Relaxed structures: Sn3SiO8

In Sn3SiO8, every Sn atom was replaced by Ge or Pb. Each began in the structure of Sn3SiO8, and the atoms and the lattice relaxed within its symmetry.

Sn3SiO8 (Immm), relaxed in r2SCAN+rVV10:
{"group": "Immm", "cell": {"a": 6.135, "b": 6.52, "c": 6.536}, "sites": [["O", "4i", 0, 0, 0.3008], ["O", "4j", 0, 0.5, 0.2086], ["O", "8n", 0.2202, 0.3171, 0.5], ["Si", "2b", 0, 0.5, 0.5], ["Sn", "2a", 0, 0, 0], ["Sn", "4f", 0.2498, 0, 0.5]]}

Ge3SiO8 (Immm), relaxed in r2SCAN:
{"group": "Immm", "cell": {"a": 5.642, "b": 6.15, "c": 6.168}, "sites": [["Ge", "2c", 0, 0, 0.5], ["Ge", "4e", 0.2498, 0.5, 0.5], ["O", "4g", 0, 0.1996, 0], ["O", "4h", 0, 0.3035, 0.5], ["O", "8m", 0.2383, 0.5, 0.1896], ["Si", "2d", 0, 0.5, 0]]}

Ge3SiO8 (Immm), relaxed in r2SCAN+rVV10:
{"group": "Immm", "cell": {"a": 5.64, "b": 6.133, "c": 6.15}, "sites": [["Ge", "2c", 0, 0, 0.5], ["Ge", "4e", 0.2498, 0.5, 0.5], ["O", "4g", 0, 0.2, 0], ["O", "4h", 0, 0.3032, 0.5], ["O", "8m", 0.2384, 0.5, 0.1899], ["Si", "2d", 0, 0.5, 0]]}

Pb3SiO8 (Immm), unstable to distortion according to a learned potential, relaxed in r2SCAN:
{"group": "Immm", "cell": {"a": 6.427, "b": 6.767, "c": 6.827}, "sites": [["O", "4i", 0, 0, 0.2999], ["O", "4j", 0, 0.5, 0.2126], ["O", "8n", 0.2077, 0.3234, 0.5], ["Pb", "2a", 0, 0, 0], ["Pb", "4f", 0.2486, 0.5, 0], ["Si", "2b", 0, 0.5, 0.5]]}

Pb3SiO8 (Immm), unstable to distortion according to a learned potential, relaxed in PBEsol:
{"group": "Immm", "cell": {"a": 6.44, "b": 6.784, "c": 6.843}, "sites": [["O", "4i", 0, 0, 0.3003], ["O", "4j", 0, 0.5, 0.213], ["O", "8n", 0.2079, 0.3237, 0.5], ["Pb", "2a", 0, 0, 0], ["Pb", "4f", 0.2483, 0.5, 0], ["Si", "2b", 0, 0.5, 0.5]]}

Pb3SiO8 (Immm), unstable to distortion according to a learned potential, relaxed in r2SCAN+rVV10:
{"group": "Immm", "cell": {"a": 6.428, "b": 6.733, "c": 6.792}, "sites": [["O", "4i", 0, 0, 0.2999], ["O", "4j", 0, 0.5, 0.2135], ["O", "8n", 0.208, 0.3229, 0.5], ["Pb", "2a", 0, 0, 0], ["Pb", "4f", 0.2483, 0.5, 0], ["Si", "2b", 0, 0.5, 0.5]]}

Ge3SiO8 (Immm), held on the lattice of Sn3SiO8, relaxed in r2SCAN:
{"group": "Immm", "cell": {"a": 6.139, "b": 6.54, "c": 6.557}, "sites": [["Ge", "2a", 0, 0, 0], ["Ge", "4f", 0.2492, 0, 0.5], ["O", "4i", 0, 0, 0.3091], ["O", "4j", 0, 0.5, 0.1915], ["O", "8n", 0.2361, 0.3172, 0.5], ["Si", "2b", 0, 0.5, 0.5]]}

Ge3SiO8 (Immm), held on the lattice of Sn3SiO8, relaxed in PBEsol:
{"group": "Immm", "cell": {"a": 6.158, "b": 6.554, "c": 6.572}, "sites": [["Ge", "2a", 0, 0, 0], ["Ge", "4f", 0.2494, 0, 0.5], ["O", "4i", 0, 0, 0.309], ["O", "4j", 0, 0.5, 0.1919], ["O", "8n", 0.2356, 0.3174, 0.5], ["Si", "2b", 0, 0.5, 0.5]]}

Ge3SiO8 (Immm), held on the lattice of Sn3SiO8, relaxed in r2SCAN+rVV10:
{"group": "Immm", "cell": {"a": 6.135, "b": 6.52, "c": 6.536}, "sites": [["Ge", "2a", 0, 0, 0], ["Ge", "4f", 0.2492, 0, 0.5], ["O", "4i", 0, 0, 0.3085], ["O", "4j", 0, 0.5, 0.1922], ["O", "8n", 0.2363, 0.3165, 0.5], ["Si", "2b", 0, 0.5, 0.5]]}
